Computed properties of CaHfCu7Hg3 (Pm)

The starting structure is that of Ce2Cu7Zn3 (P2/m), with Ce replaced by equal parts of Ca and Hf and Zn replaced by Hg in one ordered arrangement.

Method
PBEsol: plane-wave DFT (VASP), gave the structure
PET-OMat-S: machine-learned potential, relaxed for itself

Computing times, on virtual CPUs of a shared server
Method | k-points | One run
PBEsol (VASP) | 6×7×3 | 5.1 min on 2 CPUs
PET-OMat-S | n/a | under 1 s on 1 CPU
One run is the wall time to compute the 12-atom cell from scratch, at fixed geometry with those k-points, plus any analysis of its bands, orbitals and charges, which differs between methods.

The density of states is a broadened average over interpolated bands, and can be 20% or more from the value at the Fermi level itself. The k-mesh alone can make changes of about 3% in the density of states, so its trend here is hardly resolved.

Structure
Monoclinic, Pm (No. 6), with a = 4.949 Å, b = 4.088 Å, c = 9.700 Å, β = 95.3°
Ca 1a (0.240, 0, 0.261)
Cu 1b (0.540, 1/2, 0.513), 1b (0.400, 1/2, 0.041), 1b (0.030, 1/2, 0.517), 1a (0.688, 0, 0.072), 1a (0.291, 0, 0.572), 1a (0.234, 0, 0.922), 1a (0.777, 0, 0.439)
Hf 1a (0.811, 0, 0.707)
Hg 1b (0.745, 1/2, 0.260), 1b (0.360, 1/2, 0.758), 1b (0.885, 1/2, 0.939)

Stability
At 0 K, PET-OMat-S finds a vibration that is very soft or unstable.

Properties
Method | Formation energy (eV/atom) | Bulk modulus (GPa) | Density of states within 0.4 eV of E_F (states/eV per atom)
PBEsol | −0.031 | n/a | 0.48
PET-OMat-S | 0.005 | 85 | n/a